Relaxed structures: TiGaAl

In TiGaAl, one Al atom in 8 (next to 8 Al and 4 Ti) was replaced by Ni, Zn or Sn. All runs used one cell of 24 atoms, in which the atoms and the lattice relaxed.

TiGaAl (I-4m2), relaxed in PBE (VASP):
{"group": "I-4m2", "cell": {"a": 3.951, "c": 24.37}, "sites": [["Al", "4e", 0, 0, 0.2502], ["Al", "4f", 0, 0.5, 0.6643], ["Ga", "4e", 0, 0, 0.4102], ["Ga", "4f", 0, 0.5, 0.5006], ["Ti", "4e", 0, 0, 0.0763], ["Ti", "4f", 0, 0.5, 0.1722]]}

Ni substituting for Al (next to 8 Al and 4 Ti) in TiGaAl (I-4m2), 1 in 8, relaxed in PBE (VASP):
24
Lattice="-3.9108 3.9404 0 -3.9115 -3.9411 0 1.9557 1.9705 12.1399" pbc="T T T"
Ga -5.866 0.016 0.014
Ga -1.956 -0.017 0.014
Ti -3.911 0 1.891
Ti 0 0 1.863
Ga -1.956 -1.971 2.207
Ga -1.955 1.97 2.206
Ti -3.912 -1.903 4.149
Al -5.967 0 4.093
Al -1.855 0 4.093
Ti -3.911 1.902 4.149
Al -1.956 -1.971 6.067
Al -3.911 0 6.066
Ni 0 0 6.142
Al -1.955 1.97 6.068
Ti -3.913 1.922 7.976
Ti 0.002 2.019 7.976
Al -1.882 0.001 8.051
Al -2.029 3.939 8.051
Ga -3.911 0 9.925
Ga 0 0 9.938
Ti -1.956 -1.971 10.251
Ti -1.955 1.97 10.254
Ga -1.971 0.004 12.118
Ga -1.94 3.937 12.118

Zn substituting for Al (next to 8 Al and 4 Ti) in TiGaAl (I-4m2), 1 in 8, relaxed in PBE (VASP):
24
Lattice="-3.9357 3.9512 0 -3.9357 -3.9512 0 1.9678 1.9756 12.1922" pbc="T T T"
Ga -5.905 0 0.014
Ga -1.967 0 0.014
Ti -3.936 0 1.868
Ti 0 0 1.865
Ga -1.968 -1.976 2.192
Ga -1.968 1.976 2.192
Al -5.926 0 4.019
Al -1.945 0 4.019
Ti -3.936 -1.95 4.181
Ti -3.936 1.95 4.181
Al -1.968 -1.976 6.095
Al -3.936 0 6.095
Zn 0 0 6.113
Al -1.968 1.976 6.095
Ti -3.936 1.952 8.011
Ti 0 1.999 8.011
Al -1.952 0 8.173
Al -1.984 3.951 8.173
Ga -3.936 0 10
Ga 0 0 9.991
Ti -1.968 -1.976 10.325
Ti -1.968 1.976 10.326
Ga -1.967 0.001 12.178
Ga -1.968 3.95 12.178

Sn substituting for Al (next to 8 Al and 4 Ti) in TiGaAl (I-4m2), 1 in 8, relaxed in PBE (VASP):
24
Lattice="-3.9703 3.9873 0 -3.9708 -3.9878 0 1.9854 1.9939 12.2792" pbc="T T T"
Ga -5.958 0.007 0.011
Ga -1.983 -0.007 0.011
Ti -3.971 0 1.831
Ti 0 0 1.85
Ga -1.985 -1.994 2.184
Ga -1.985 1.994 2.178
Al -5.929 -0.001 3.951
Al -2.012 0.001 3.951
Ti -3.971 -1.97 4.21
Ti -3.97 1.969 4.21
Al -1.985 -1.994 6.136
Al -3.971 0 6.142
Al -1.985 1.994 6.136
Sn 0 0 6.163
Ti -3.97 1.944 8.077
Ti -0.001 2.044 8.077
Al -2.015 -0.001 8.327
Al -1.956 3.988 8.327
Ga -3.971 0 10.129
Ga 0 0 10.079
Ti -1.985 -1.994 10.424
Ti -1.985 1.994 10.423
Ga -1.986 -0.002 12.262
Ga -1.985 3.989 12.262
